Tetragonal SrSc2S4 from first principles

This crystal was derived from SrAl2S4 (I422) by replacing Al by Sc.

We optimised the atoms and lattice with plane-wave r2SCAN, keeping the symmetry. We then ran the hybrid HSE06 on the result. For comparison we relaxed it with PBEsol and the machine-learned potential PET-MAD-S 1.6+D3(BJ).

Computing times, on virtual CPUs of a shared AMD EPYC server
Method | k-points | One run
r2SCAN | 6×6×6 | 70 s on 1 CPU
PBEsol | 6×6×6 | 45 s on 1 CPU
r2SCAN+D3(BJ)-ATM | 6×6×6 | 34 s on 1 CPU
RS-DDH | 3×3×3 | 41 s on 1 CPU
HSE06 | 3×3×3 | 49 s on 1 CPU
PET-MAD-S 1.6+D3(BJ) | n/a | under 1 s on 1 CPU
One run is the wall time to compute the 7-atom cell from scratch, at fixed geometry with those k-points, plus any analysis of its bands, orbitals and charges, which differs between methods. One run of RS-DDH leaves out the run for its permittivity. Semilocal runs correct the energies, forces and stresses of HSE06 for a coarse k-mesh, and a single run's time leaves them out.

A machine-learned potential finds that this structure, once disturbed, distorts and gains at least 78 meV per atom. The formation energy's elemental references include the S8 molecule. The HSE06 k-mesh is coarse, which can put its gap about 0.05 eV off.

The crystal is tetragonal (I422). Its primitive cell in extended XYZ format, in Å:
7
Lattice="-3.7398 3.7398 3.2851 3.7398 -3.7398 3.2851 3.7398 3.7398 -3.2851" pbc="T T T"
Sc 0 3.74 0
Sc 3.74 0 0
S 1.288 5.028 1.643
S 2.452 1.288 1.643
S -1.288 2.452 1.643
S 5.028 -1.288 1.643
Sr 0 0 0

At 0 K, r2SCAN finds no imaginary vibration at the zone centre, though PBEsol finds it unstable against strain.

Property | r2SCAN | HSE06 | PBEsol | PET-MAD-S 1.6+D3(BJ)
Band gap (eV) | 2.12 | 2.77 | 1.58 | n/a
Formation energy (eV/atom) | −2.053 | n/a | −1.791 | −2.128
Volume per atom (Å³) | 26.26 | n/a | 24.92 | 25.30
Mean static permittivity | 12.7 | n/a | 13.3 | n/a
Harmonic-mean electron mass (m_e) | 0.856 | 0.820 | 0.819 | n/a
Harmonic-mean hole mass (m_e) | 1.17 | 1.07 | 1.16 | n/a
Mean electronic permittivity | 4.95 | n/a | 5.85 | n/a
Highest TO phonon at Γ (cm⁻¹) | 402 | n/a | 393 | 402

In r2SCAN the gap is direct; the valence edge is mainly S p; the conduction edge is mainly Sc d.